Crystal record: Mo2TiSe3Te3 (Cm)

Mo2TiSe3Te3 was built from Hf2TiSe3Te3 (Cm; itself made from HfSe2 by substitution) by replacing Hf by Mo.

How was it computed?
Structure relaxed by r2SCAN+rVV10 in the program VASP. Also run on that structure: the hybrid HSE06 (VASP). Relaxed separately: rev-vdW-DF2 (Quantum ESPRESSO).

Computing times, on virtual CPUs of a shared Intel Xeon server
Method | k-points | One run
r2SCAN+rVV10 (VASP) | 9×9×4 | not given
rev-vdW-DF2 (Quantum ESPRESSO) | 9×9×4 | 5.8 min on 16 CPUs
HSE06 (VASP) | 10×10×4 | not given
One run is the wall time to compute the 9-atom cell from scratch, at fixed geometry with those k-points, plus any analysis of its bands, orbitals and charges, which differs between methods. HSE06 (VASP) takes its exact exchange from every second k-point along each axis.

HSE06 tends to make a metal's bands too wide and its moments too large, so a GGA is often nearer to measurement. The density of states is a broadened average over interpolated bands, and can be 20% or more from the value at the Fermi level itself.

Where are the atoms?
The crystal is monoclinic (Cm). Its primitive cell in JSON:
{"lattice_angstrom": [[0.0, -3.4853, 0.0], [-7.2087, 1.7427, 0.1881], [2.9708, 0.0, -8.6209]], "species": ["Ti", "Se", "Se", "Se", "Te", "Te", "Te", "Mo", "Mo"], "fractional": [[0.6885, 0.377, 0.3706], [0.9775, 0.9549, 0.6881], [0.704, 0.4079, 0.6455], [0.3392, 0.6783, 0.9687], [0.328, 0.6561, 0.3668], [0.0294, 0.0588, 0.2823], [0.6223, 0.2445, 0.031], [0.9604, 0.9208, 0.9479], [0.3507, 0.7015, 0.699]]}

What does the calculation predict?
Method | Formation energy (eV/atom) | Volume per atom (Å³) | Density of states at E_F (states/eV per atom)
r2SCAN+rVV10 | −0.629 | 23.85 | 0.30
HSE06 | n/a | n/a | 0.19
rev-vdW-DF2 | −0.568 | 23.53 | 0.34

It has no band gap in r2SCAN+rVV10, and the states at the Fermi level are mainly Mo d and Te p. It has none in HSE06 either.